Relaxed structures: Ge2VSbTe5

In Ge2VSbTe5, every Te atom was replaced by S or Se. Each began in the structure of Ge2VSbTe5, and the atoms and the lattice relaxed within its symmetry.

Ge2VSbS5 (P3m1), spin-polarized, unstable to distortion according to a learned potential, relaxed in rev-vdW-DF2 (VASP):
{"group": "P3m1", "cell": {"a": 3.749, "c": 14.999}, "sites": [["Ge", "1b", "1/3", "2/3", 0.9008], ["Ge", "1c", "2/3", "1/3", 0.113], ["S", "1a", 0, 0, 0.0119], ["S", "1b", "1/3", "2/3", 0.2232], ["S", "1b", "1/3", "2/3", 0.5701], ["S", "1c", "2/3", "1/3", 0.3888], ["S", "1c", "2/3", "1/3", 0.8002], ["Sb", "1a", 0, 0, 0.6698], ["V", "1a", 0, 0, 0.3222]]}

Ge2VSbSe5 (P3m1), spin-polarized, unstable to distortion according to a learned potential, relaxed in rev-vdW-DF2 (VASP):
{"group": "P3m1", "cell": {"a": 3.907, "c": 15.65}, "sites": [["Ge", "1b", "1/3", "2/3", 0.8989], ["Ge", "1c", "2/3", "1/3", 0.1115], ["Sb", "1a", 0, 0, 0.6685], ["Se", "1a", 0, 0, 0.0122], ["Se", "1b", "1/3", "2/3", 0.225], ["Se", "1b", "1/3", "2/3", 0.5664], ["Se", "1c", "2/3", "1/3", 0.3957], ["Se", "1c", "2/3", "1/3", 0.8002], ["V", "1a", 0, 0, 0.3215]]}
